Crystal record: BaPbSn2O6 (R32)

BaPbSn2O6 was built from SrSnO3 (R-3c) by replacing 50% of the Sr by Ba in an ordered pattern, then replacing Sr by Pb.

VASP relaxed the cell in HSE06, with PBE PAW potentials (O, Sn_d, Ba_sv_GW, Pb_d), a 520 eV cutoff, Gaussian smearing of 0.02 eV, 25% exact exchange screened at 0.2 1/Å, and energies, forces and stresses corrected to twice the k-points along each axis by r2SCAN's change. A copy was also relaxed with r2SCAN (VASP) and the machine-learned potential SevenNet-l3i5.

Computing times, on virtual CPUs of a shared Intel Xeon server
Method | k-points | One run
HSE06 (VASP) | 3×3×3 | not given
r2SCAN (VASP) | 5×5×5 | not given
SCAN (GPAW) | 5×5×5 | 11 min on 6 CPUs
TASK (VASP) | 5×5×5 | not given
LC-ωPBE (VASP) | 3×3×3 | not given
SevenNet-l3i5 | n/a | under 1 s on 1 CPU
One run is the wall time to compute the 10-atom cell from scratch, at fixed geometry with those k-points, plus any analysis of its bands, orbitals and charges, which differs between methods. Semilocal runs correct the energies, forces and stresses of HSE06 (VASP) for a coarse k-mesh, and a single run's time leaves them out.

Spin-orbit coupling is left out of the properties listed below, though the crystal holds Pb. The HSE06 k-mesh is coarse, which can put its gap about 0.05 eV off.

The crystal is trigonal, R32 (No. 155, hexagonal axes), with a = 5.801 Å, c = 14.155 Å. Its sites are O 9d (0, 0.4676, 0), 9e (0, 0.5475, 1/2); Ba 3a (0, 0, 0); Pb 3b (0, 0, 1/2); Sn 6c (0, 0, 0.2500).

Band gap (eV): HSE06 gives 2.80, r2SCAN gives 2.05
Formation energy (eV/atom): HSE06 gives −1.849, r2SCAN gives −2.049, SevenNet-l3i5 gives −1.779
Volume per atom (Å³): HSE06 gives 13.75, r2SCAN gives 13.86, SevenNet-l3i5 gives 14.38
Harmonic-mean electron mass (m_e): r2SCAN gives 0.367

In HSE06 the gap is indirect. LC-ωPBE typically makes a semiconductor's gap 4.5 eV too wide. The hybrid LC-ωPBE in the program VASP disagrees on the band gap, giving 7.93 eV. Local-orbital PBEsol in the program SIESTA disagrees on the harmonic-mean electron mass, giving 0.684 m_e.

At 0 K, PBEsol in the program VASP finds it unstable, with imaginary vibration at the zone centre (down to 72i cm⁻¹).